Relaxed structures: NbWMo2S8

One point defect at a time was put into NbWMo2S8: S vacancy (site 1 of 8); S vacancy (site 3 of 8); S vacancy (site 6 of 8). The perfect cell has 24 atoms. Its lattice was held, and the atoms relaxed.

NbWMo2S8 (P1), relaxed in r2SCAN+D3(BJ):
24
Lattice="0 6.4268 0 1.1272 -3.2134 -5.4561 -12.5099 1.6067 0.2595" pbc="T T T"
Nb -2.052 -1.607 -5.142
Nb -2.052 1.606 -5.142
S -3.781 0 -4.549
S -3.781 3.214 -4.549
S -10.091 0 -3.987
S -10.091 3.213 -3.987
S -0.699 0 -3.912
S -0.699 3.214 -3.912
S -7.074 0 -3.364
S -7.074 3.213 -3.364
Mo -8.77 1.607 -2.768
Mo -8.77 4.82 -2.768
Mo -2.608 0 -2.45
Mo -2.608 3.213 -2.45
S -4.303 1.607 -1.864
S -4.303 4.82 -1.864
S -10.654 1.607 -1.251
S -10.654 4.82 -1.251
S -1.284 1.607 -1.24
S -1.284 4.82 -1.24
S -7.643 1.607 -0.628
S -7.643 4.82 -0.628
W -9.337 3.213 -0.027
W -9.337 6.427 -0.027

A neutral S vacancy (site 1 of 8) in NbWMo2S8 (P1), 24-atom cell, relaxed in r2SCAN+D3(BJ):
23
Lattice="0 6.4268 0 1.1272 -3.2134 -5.4561 -12.5099 1.6067 0.2595" pbc="T T T"
Nb -2.057 -1.607 -5.146
Nb -2.058 1.607 -5.145
S -3.79 0 -4.552
S -3.791 3.214 -4.552
S -10.08 -0.034 -3.994
S -10.08 3.247 -3.994
S -0.706 0.001 -3.916
S -0.707 3.214 -3.914
S -7.075 0.02 -3.366
S -7.075 3.193 -3.366
Mo -8.775 1.607 -2.77
Mo -8.755 4.82 -2.734
Mo -2.612 -0.001 -2.453
Mo -2.614 3.214 -2.453
S -4.312 1.606 -1.868
S -4.311 4.821 -1.869
S -10.66 1.607 -1.214
S -1.292 1.608 -1.242
S -10.629 4.82 -1.247
S -1.292 4.819 -1.243
S -7.654 1.607 -0.637
W -9.336 3.238 -0.031
W -9.336 6.402 -0.031

A neutral S vacancy (site 1 of 8) in NbWMo2S8 (P1), 24-atom cell, relaxed in PBE+D3(BJ) (doubtful: it relaxed to a cell whose proportions differ from the given one's by over 8%):
23
Lattice="0 6.3849 0 1.1196 -3.1924 -5.4202 -12.2558 1.5962 0.2927" pbc="T T T"
Nb -1.995 -1.596 -5.108
Nb -1.998 1.596 -5.108
S -3.741 -0.001 -4.515
S -3.742 3.194 -4.516
S -9.905 -0.036 -3.945
S -0.632 0.001 -3.876
S -9.905 3.229 -3.945
S -0.634 3.192 -3.874
S -6.879 0.019 -3.309
S -6.879 3.173 -3.309
Mo -8.591 1.596 -2.725
Mo -8.573 4.789 -2.686
Mo -2.547 -0.001 -2.424
Mo -2.55 3.193 -2.424
S -4.261 1.596 -1.851
S -4.261 4.79 -1.853
S -10.481 1.596 -1.184
S -1.211 1.598 -1.219
S -10.461 4.789 -1.222
S -1.211 4.787 -1.219
S -7.45 1.596 -0.605
W -9.144 3.221 -0.009
W -9.144 6.356 -0.009

A neutral S vacancy (site 3 of 8) in NbWMo2S8 (P1), 24-atom cell, relaxed in r2SCAN+D3(BJ):
23
Lattice="0 6.4268 0 1.1272 -3.2134 -5.4561 -12.5099 1.6067 0.2595" pbc="T T T"
Nb -2.048 -1.605 -5.142
Nb -2.045 1.605 -5.141
S -3.775 0.002 -4.549
S -3.774 3.212 -4.549
S -10.087 0.02 -3.99
S -10.087 3.192 -3.99
S -0.689 0 -3.908
S -0.693 3.214 -3.908
S -7.078 -0.034 -3.378
S -7.078 3.247 -3.378
Mo -8.762 1.606 -2.769
Mo -8.793 4.82 -2.745
Mo -2.604 0 -2.45
Mo -2.607 3.213 -2.449
S -4.298 1.606 -1.861
S -4.297 4.822 -1.86
S -10.638 1.606 -1.256
S -1.278 1.607 -1.239
S -1.277 4.821 -1.24
S -7.65 1.606 -0.594
S -7.664 4.82 -0.635
W -9.335 3.238 -0.033
W -9.335 6.401 -0.033

A neutral S vacancy (site 3 of 8) in NbWMo2S8 (P1), 24-atom cell, relaxed in PBE+D3(BJ) (doubtful: it relaxed to a cell whose proportions differ from the given one's by over 8%):
23
Lattice="0 6.3849 0 1.1196 -3.1924 -5.4202 -12.2558 1.5962 0.2927" pbc="T T T"
Nb -1.996 -1.596 -5.105
Nb -1.993 1.597 -5.104
S -3.733 0.002 -4.514
S -3.734 3.191 -4.514
S -9.913 0.019 -3.938
S -0.626 0 -3.868
S -9.913 3.172 -3.938
S -0.627 3.194 -3.868
S -6.882 -0.036 -3.327
S -6.881 3.227 -3.327
Mo -8.572 1.596 -2.724
Mo -8.603 4.788 -2.697
Mo -2.552 0 -2.421
Mo -2.554 3.193 -2.421
S -4.258 1.596 -1.845
S -4.257 4.79 -1.843
S -10.462 1.596 -1.232
S -1.207 1.597 -1.217
S -1.205 4.789 -1.217
S -7.45 1.596 -0.56
S -7.452 4.788 -0.602
W -9.144 3.221 -0.013
W -9.144 6.355 -0.013

A neutral S vacancy (site 6 of 8) in NbWMo2S8 (P1), 24-atom cell, relaxed in r2SCAN+D3(BJ):
23
Lattice="0 6.4268 0 1.1272 -3.2134 -5.4561 -12.5099 1.6067 0.2595" pbc="T T T"
Nb -2.014 -1.607 -5.157
Nb -2.028 1.607 -5.193
S -3.756 -0.015 -4.533
S -3.756 3.227 -4.533
S -10.101 0.001 -3.988
S -10.1 3.213 -3.989
S -0.701 0.033 -3.891
S -0.701 3.179 -3.892
S -7.082 -0.001 -3.362
S -7.082 3.215 -3.361
Mo -8.78 1.607 -2.767
Mo -8.783 4.82 -2.768
Mo -2.603 -0.01 -2.431
Mo -2.603 3.223 -2.432
S -4.286 1.606 -1.867
S -1.263 1.606 -1.273
S -10.662 1.606 -1.248
S -10.663 4.822 -1.248
S -1.296 4.82 -1.243
S -7.646 1.607 -0.627
S -7.648 4.82 -0.63
W -9.345 3.213 -0.027
W -9.343 6.428 -0.026

A neutral S vacancy (site 6 of 8) in NbWMo2S8 (P1), 24-atom cell, relaxed in PBE+D3(BJ) (doubtful: it relaxed to a cell whose proportions differ from the given one's by over 8%):
23
Lattice="0 6.3849 0 1.1196 -3.1924 -5.4202 -12.2558 1.5962 0.2927" pbc="T T T"
Nb -1.985 1.596 -5.155
Nb -1.961 -1.597 -5.112
S -3.714 -0.017 -4.494
S -3.714 3.208 -4.493
S -9.93 0.001 -3.939
S -0.639 0.036 -3.856
S -9.929 3.192 -3.94
S -0.638 3.155 -3.856
S -6.886 -0.001 -3.308
S -6.885 3.194 -3.307
Mo -8.595 1.597 -2.723
Mo -8.598 4.789 -2.725
Mo -2.543 -0.016 -2.403
Mo -2.543 3.207 -2.403
S -4.238 1.596 -1.847
S -1.194 1.596 -1.252
S -10.487 1.595 -1.224
S -10.488 4.79 -1.224
S -1.216 4.788 -1.216
S -7.443 1.597 -0.596
S -7.444 4.789 -0.6
W -9.155 3.193 -0.004
W -9.153 6.386 -0.003
